Relaxed structures: Cd4S3Se

In Cd4S3Se, one Cd atom in 16 (site 4 of 4) was replaced by Al or Cu. All runs used one cell of 32 atoms, in which the atoms and the lattice relaxed.

Al substituting for Cd (site 4 of 4) in Cd4S3Se (P3m1), 1 in 16, relaxed in PBEsol (GPAW):
{"group": "P3m1", "cell": {"a": 8.304, "c": 13.583}, "sites": [["Al", "1a", 0, 0, 0.7478], ["Cd", "1a", 0, 0, 0.2565], ["Cd", "1b", "1/3", "2/3", 0.4961], ["Cd", "1b", "1/3", "2/3", 0.9975], ["Cd", "3d", 0.0065, 0.5032, 0.7482], ["Cd", "3d", 0.3289, 0.1644, 0.5041], ["Cd", "3d", 0.3345, 0.1672, 0.9894], ["Cd", "3d", 0.5019, 0.0038, 0.2593], ["S", "1a", 0, 0, 0.4416], ["S", "1a", 0, 0, 0.9174], ["S", "1b", "1/3", "2/3", 0.683], ["S", "3d", 0.0024, 0.5012, 0.9327], ["S", "3d", 0.3076, 0.1538, 0.6943], ["S", "3d", 0.5022, 0.0044, 0.4459], ["Se", "1b", "1/3", "2/3", 0.1903], ["Se", "3d", 0.3326, 0.1663, 0.1827]]}

Cu substituting for Cd (site 4 of 4) in Cd4S3Se (P3m1), 1 in 16, spin-polarized, relaxed in PBEsol (GPAW):
{"group": "P3m1", "cell": {"a": 8.235, "c": 13.543}, "sites": [["Cd", "1a", 0, 0, 0.2591], ["Cd", "1b", "1/3", "2/3", 0.5023], ["Cd", "1b", "1/3", "2/3", 0.9905], ["Cd", "3d", 0.3262, 0.1631, 0.9874], ["Cd", "3d", 0.33, 0.165, 0.5095], ["Cd", "3d", 0.5009, 0.0018, 0.2602], ["Cd", "3d", 0.5021, 0.0043, 0.7448], ["Cu", "1a", 0, 0, 0.7472], ["S", "1a", 0, 0, 0.4428], ["S", "1a", 0, 0, 0.918], ["S", "1b", "1/3", "2/3", 0.6877], ["S", "3d", 0.3103, 0.1551, 0.6944], ["S", "3d", 0.5002, 0.0005, 0.9318], ["S", "3d", 0.5016, 0.0032, 0.4451], ["Se", "1b", "1/3", "2/3", 0.1857], ["Se", "3d", 0.3329, 0.1665, 0.1825]]}
